Tetragonal Y4Cu4O4SeS3 from first principles

This crystal was built from YCuOSe (P4/nmm) by replacing 75% of the Se by S in an ordered pattern.

How was it computed?
Our DFT code relaxed the cell in HSE06, with our DFT code's soft PAW datasets, plane waves to 420 eV, Gaussian smearing of 0.02 eV. A copy was also relaxed with r2SCAN (our DFT code).

Computing times, on virtual CPUs of a shared Intel Xeon server
Method | k-points | One run
HSE06 (our DFT code) | 5×5×5 | 3.1 min on 6 CPUs
r2SCAN (our DFT code) | 5×5×5 | 3.8 min on 1 CPU
r2SCAN+rVV10 (our DFT code) | 5×5×5 | 2.5 min on 1 CPU
DD-RSH-CAM (our DFT code) | 3×3×3 | 3.2 min on 2 CPUs
G0W0@HSE06 (VASP) | 2×2×2 | not given
One run is the wall time to compute the 16-atom cell from scratch, at fixed geometry with those k-points, plus any analysis of its bands, orbitals and charges, which differs between methods. One run of DD-RSH-CAM (our DFT code) leaves out the run for its permittivity.

The formation energy's elemental references include the S8 molecule.

Where are the atoms?
The crystal is tetragonal (I4mm). Its primitive cell in POSCAR format:
Y4Cu4O4SeS3
1.0
-3.8309 3.8309 0
-3.8309 -3.8309 0
3.8309 0 8.4872
O Cu S Se Y
4 4 3 1 4
Direct
0.252 0.2514 0.5034
0.7514 0.752 0.5034
0.252 0.752 0.5034
0.7514 0.2514 0.5034
0.0022 0.9908 0.993
0.4908 0.5022 0.993
0.0022 0.5022 0.993
0.4908 0.9908 0.993
0.1614 0.1614 0.8228
0.6614 0.6614 0.8228
0.338 0.838 0.176
0.8398 0.3398 0.1796
0.9358 0.9358 0.3716
0.4358 0.4358 0.3716
0.5678 0.0678 0.6356
0.0673 0.5673 0.6347

What does the calculation predict?
Property | Method and value
Band gap (eV) | HSE06 gives 2.60, r2SCAN gives 1.90
Formation energy (eV/atom) | HSE06 gives −2.204, r2SCAN gives −2.245
Volume per atom (Å³) | HSE06 gives 15.57, r2SCAN gives 15.46

In HSE06 the gap is direct in this ordered cell. evGW0@r2SCAN in the program VASP has no result, as its cycles of GW didn't settle.

What is known of its stability?
At 0 K, PBEsol in our DFT code finds no imaginary vibration at the zone centre.